Crystal record: TmMn6Sn6 (P6/mmm)

The starting structure is Materials Project mp-4298.

Method
VASP relaxed the atoms and the lattice in PBE, with PBE PAW potentials (Mn_pv, Sn_d, Tm_3), a 520 eV cutoff, Gaussian smearing of 0.1 eV and 6×6×3 k-points along the computed cell's own vectors. The spins are collinear and spin–orbit coupling is left out, so no moment has an orbital part. An atom's moment is the part within a sphere round it, so the atoms' moments needn't add up to the cell's. In a test, such moments on V to Ni lay typically 0.2 to 0.4 μB from measured ordered moments. In a test, a search of spin orders like the one below ended with antiparallel spins for three in four known antiferromagnets, and with parallel ones for seven in eight ferromagnets.

Computing times, on virtual CPUs of a shared server
Method | k-points | Work | Runs | Total CPU time
PBE (VASP) | 6×6×3 | 1 cell of 13 atoms, relaxed | 6 | 4.8 h
A total includes any relaxation, mostly from another method's geometry, and further runs for band edges, spin states, other properties or references, whose cells and meshes can differ.

The 4f electrons of Tm are frozen in the core, as in Tm³⁺, so no computed moment includes theirs. By Hund's rules the free ion has 7 μB, from spin and orbit together, and a crystal's field can lower that. The PBE formation energy is against the pure elements, each relaxed by the same method, and has no fitted corrections. In a test on known compounds, such values lay typically 0.05 eV per atom from measured enthalpies, and over 0.18 in one case of ten. It doesn't show whether the crystal is stable against other compounds.

Results
Net spin moment of the 13-atom cell, without the 4f electrons of Tm: PBE gives 12.83 μB
Formation energy: PBE gives −0.117 eV/atom
Volume: PBE gives 17.67 Å³ per atom

In PBE the state given has antiparallel spins that don't cancel, and no gap or one of under 0.1 eV. Its spins started with sizes of 4 μB on Mn. The crystal was first relaxed from a start with parallel spins, and two other patterns of signs were then tried at that geometry. The first state is the one given. The nearest other had antiparallel spins that cancel, and lay 27 meV per atom of Mn above it. An order that wasn't tried may lie lower. The relaxation kept the symmetry of the atoms and their starting spins. Any distortions of under 0.02 Å were then averaged out.

Structure
The crystal is hexagonal (P6/mmm). Its 13-atom cell in JSON:
{"lattice_angstrom": [[5.4393, 0.0, 0.0], [-2.7197, 4.7106, 0.0], [0.0, 0.0, 8.9675]], "species": ["Mn", "Mn", "Mn", "Mn", "Mn", "Mn", "Sn", "Sn", "Sn", "Sn", "Sn", "Sn", "Tm"], "fractional": [[0.0, 0.5, 0.7522], [0.5, 0.0, 0.2478], [0.5, 0.5, 0.2478], [0.0, 0.5, 0.2478], [0.5, 0.0, 0.7522], [0.5, 0.5, 0.7522], [0.6667, 0.3333, 0.5], [0.0, 0.0, 0.3324], [0.0, 0.0, 0.6676], [0.3333, 0.6667, 0.0], [0.6667, 0.3333, 0.0], [0.3333, 0.6667, 0.5], [0.0, 0.0, 0.0]]}

Spin moments in μB, without the 4f electrons of Tm, in the same order of atoms:
PBE: 2.33 2.33 2.33 2.33 2.33 2.33 −0.13 −0.13 −0.13 −0.13 −0.13 −0.13 −0.39

Experiment
The measured lattice constant a is 5.518 Å (quoted by Mazet, 2000), while PBE gives 5.439 Å. The measured lattice constant c is 9.005 Å (quoted by Mazet, 2000), while PBE gives 8.967 Å.